Relaxed structures: RuMo3

Hydrostatic pressure was applied to RuMo3. The atoms and the lattice relaxed at each pressure.

RuMo3 (P21/m), at 3 GPa, relaxed in r2SCAN (VASP):
{"group": "P2_1/m", "cell": {"a": 5.415, "b": 2.735, "c": 8.202, "beta": 90.82}, "sites": [["Mo", "2e", 0.1246, 0.75, 0.6404], ["Mo", "2e", 0.1419, 0.75, 0.1045], ["Mo", "2e", 0.3685, 0.25, 0.3704], ["Ru", "2e", 0.3761, 0.25, 0.8737]]}

RuMo3 (P21/m), at 3 GPa, relaxed in PBEsol (VASP):
{"group": "P2_1/m", "cell": {"a": 5.396, "b": 2.73, "c": 8.077, "beta": 90.71}, "sites": [["Mo", "2e", 0.124, 0.75, 0.64], ["Mo", "2e", 0.1411, 0.75, 0.1056], ["Mo", "2e", 0.3695, 0.25, 0.3713], ["Ru", "2e", 0.3756, 0.25, 0.873]]}

RuMo3 (P21/m), at 6 GPa, relaxed in r2SCAN (VASP):
{"group": "P2_1/m", "cell": {"a": 5.398, "b": 2.726, "c": 8.169, "beta": 90.8}, "sites": [["Mo", "2e", 0.1242, 0.75, 0.6402], ["Mo", "2e", 0.1415, 0.75, 0.105], ["Mo", "2e", 0.3691, 0.25, 0.3705], ["Ru", "2e", 0.3761, 0.25, 0.8738]]}

RuMo3 (P21/m), at 6 GPa, relaxed in PBEsol (VASP):
{"group": "P2_1/m", "cell": {"a": 5.38, "b": 2.721, "c": 8.046, "beta": 90.68}, "sites": [["Mo", "2e", 0.1239, 0.75, 0.6397], ["Mo", "2e", 0.1407, 0.75, 0.1061], ["Mo", "2e", 0.3699, 0.25, 0.3714], ["Ru", "2e", 0.3757, 0.25, 0.8731]]}

RuMo3 (P21/m), at 12 GPa, relaxed in r2SCAN (VASP):
{"group": "P2_1/m", "cell": {"a": 5.366, "b": 2.709, "c": 8.107, "beta": 90.76}, "sites": [["Mo", "2e", 0.1238, 0.75, 0.6397], ["Mo", "2e", 0.1408, 0.75, 0.1058], ["Mo", "2e", 0.37, 0.25, 0.3708], ["Ru", "2e", 0.3762, 0.25, 0.874]]}

RuMo3 (P21/m), at 12 GPa, relaxed in PBEsol (VASP):
{"group": "P2_1/m", "cell": {"a": 5.351, "b": 2.703, "c": 7.986, "beta": 90.61}, "sites": [["Mo", "2e", 0.1237, 0.75, 0.6392], ["Mo", "2e", 0.1399, 0.75, 0.107], ["Mo", "2e", 0.3706, 0.25, 0.3716], ["Ru", "2e", 0.3758, 0.25, 0.8734]]}
